Computed properties of CoRuAg14 (Cmmm)

CoRuAg14 was derived from NiCu7 (I4/mmm; itself made from Cu by substitution) by replacing Cu by Ag, then replacing 50% of the Ni by Co in an ordered pattern, then replacing Ni by Ru.

Our DFT code relaxed the cell in PBEsol, with our DFT code's soft PAW datasets, plane waves to 420 eV, Gaussian smearing of 0.1 eV. That geometry also served for the hybrid HSE06 (our DFT code) and r2SCAN (VASP). A copy was also relaxed with the machine-learned potential PET-OMat-S.

Computing times, on virtual CPUs of a shared AMD EPYC server
Method | k-points | One run
PBEsol (our DFT code) | 5×6×6 | 1.8 min on 2 CPUs
r2SCAN (VASP) | 5×6×6 | not given
HSE06 (our DFT code) | 5×6×6 | 2.2 min on 16 CPUs
HSE12s (our DFT code) | 5×6×6 | 2.4 min on 16 CPUs
PET-OMat-S | n/a | under 1 s on 1 CPU
One run is the wall time to compute the 16-atom cell from scratch, at fixed geometry with those k-points, plus any analysis of its bands, orbitals and charges, which differs between methods.

HSE06 tends to make a metal's bands too wide and its moments too large, so a GGA is often nearer to measurement. The density of states is a broadened average over interpolated bands, and can be 20% or more from the value at the Fermi level itself. The spins were started parallel, and another order may lie lower.

data_CoRuAg14
_symmetry_space_group_name_H-M 'Cmmm'
_symmetry_Int_Tables_number 65
_cell_length_a 5.755
_cell_length_b 15.544
_cell_length_c 5.76
_cell_angle_alpha 90
_cell_angle_beta 90
_cell_angle_gamma 90
loop_
_atom_site_label
_atom_site_fract_x
_atom_site_fract_y
_atom_site_fract_z
Co1 0 0.5 0
Ru1 0 0 0.5
Ag1 0 0.2495 0.5
Ag2 0 0.2494 0
Ag3 0.252 0.1214 0.2486
Ag4 0 0 0
Ag5 0 0.5 0.5

Property | Method and value
Formation energy (eV/atom) | PBEsol gives 0.222, PET-OMat-S gives 0.207
Spin moment per atom (μB) | PBEsol gives 0.10, HSE06 gives 0.23, r2SCAN gives 0.21
Volume per atom (Å³) | PBEsol gives 16.10, PET-OMat-S gives 17.19
Bulk modulus (GPa) | PET-OMat-S gives 96
Density of states within 0.4 eV of E_F (states/eV per atom) | PBEsol gives 0.61, HSE06 gives 0.25, r2SCAN gives 0.41

It has no band gap in PBEsol, and the states at the Fermi level are mainly Co d and Ru d. It has none in HSE06 or HSE12s either.

At 0 K, PET-OMat-S finds no imaginary vibration in a supercell of 64 atoms. In PBEsol it is unstable against its elements.